Trigonal Ti4AlGaC2 from first principles

This crystal was built from Ti2GaC (P63/mmc) by making a 2 + 2 superlattice of Ga and Al (0001) planes (on the ordered crystal's own axes).

PBEsol: plane-wave DFT (VASP), gave the structure
PET-OMAD-S: machine-learned potential, relaxed for itself

Computing times, on virtual CPUs of a shared server
Method | k-points | One run
PBEsol (VASP) | 12×12×1 | 3.9 min on 2 CPUs
PET-OMAD-S | n/a | under 1 s on 1 CPU
One run is the wall time to compute the 16-atom cell from scratch, at fixed geometry with those k-points, plus any analysis of its bands, orbitals and charges, which differs between methods.

The density of states is a broadened average over interpolated bands, and can be 20% or more from the value at the Fermi level itself. The formation energy's elemental references include diamond-cubic C. The k-mesh alone can make changes of about 3% in the density of states, so its trend here is hardly resolved.

The crystal is trigonal (P-3m1). Its primitive cell in fractional coordinates:
a, b, c = 3.041, 3.041, 26.941 Å; α, β, γ = 90°, 90°, 120°
C 0 0 0.25
C 0 0 0.75
C 0 0 0.9969
C 0 0 0.5031
Ti 0.6667 0.3333 0.4608
Ti 0.6667 0.3333 0.9549
Ti 0.3333 0.6667 0.2078
Ti 0.3333 0.6667 0.7078
Ti 0.3333 0.6667 0.0392
Ti 0.3333 0.6667 0.5451
Ti 0.6667 0.3333 0.2922
Ti 0.6667 0.3333 0.7922
Al 0.6667 0.3333 0.1235
Al 0.3333 0.6667 0.3765
Ga 0.6667 0.3333 0.6265
Ga 0.3333 0.6667 0.8735

Property | Method and value
Formation energy (eV/atom) | PBEsol gives −0.797, PET-OMAD-S gives −0.797
Volume per atom (Å³) | PBEsol gives 13.49, PET-OMAD-S gives 13.48
Bulk modulus (GPa) | PET-OMAD-S gives 133
Density of states within 0.4 eV of E_F (states/eV per atom) | PBEsol gives 0.39

It has no band gap in PBEsol, and the states at the Fermi level are mainly Ti d.

At 0 K, PET-OMAD-S finds no imaginary vibration in a supercell of 64 atoms.